Relaxed structures: TmFe4Si2

Films of TmFe4Si2 with (100) faces were cut to different thicknesses. Each has the bulk's composition, and bare surfaces. The in-plane lattice was held at the bulk's, and all atoms relaxed.

TmFe4Si2 (P42/mnm), spin-polarized, relaxed in PBEsol:
{"group": "P4_2/mnm", "cell": {"a": 6.937, "c": 3.701}, "sites": [["Fe", "8i", 0.0869, 0.3547, 0.5], ["Si", "4f", 0.2189, 0.7811, 0.5], ["Tm", "2a", 0, 0, 0]]}

The (100) surface of TmFe4Si2 (P42/mnm), 3.5 Å film, spin-polarized, relaxed in PBEsol:
7
Lattice="6.9372 0 0 0 3.7006 0 0 0 16.0366" pbc="T T F"
Si 5.267 0 6.5
Fe 0.756 0 7.195
Fe 6.089 1.85 7.349
Tm 3.469 1.85 8.018
Fe 0.848 1.85 8.688
Fe 6.181 0 8.842
Si 1.67 0 9.537

The (100) surface of TmFe4Si2 (P42/mnm), 6.9 Å film, spin-polarized, relaxed in PBEsol:
14
Lattice="6.9372 0 0 0 3.7006 0 0 0 19.5053" pbc="T T F"
Si 5.408 0 6.394
Fe 6.293 1.85 7.255
Fe 0.782 0 7.458
Tm 3.429 1.85 7.771
Fe 5.853 0 8.725
Fe 0.588 1.85 9.137
Si 1.928 0 9.483
Si 5.396 1.85 10.022
Fe 4.057 0 10.368
Fe 2.385 1.85 10.78
Tm 6.897 0 11.734
Fe 4.25 1.85 12.047
Fe 2.824 0 12.25
Si 1.939 1.85 13.111
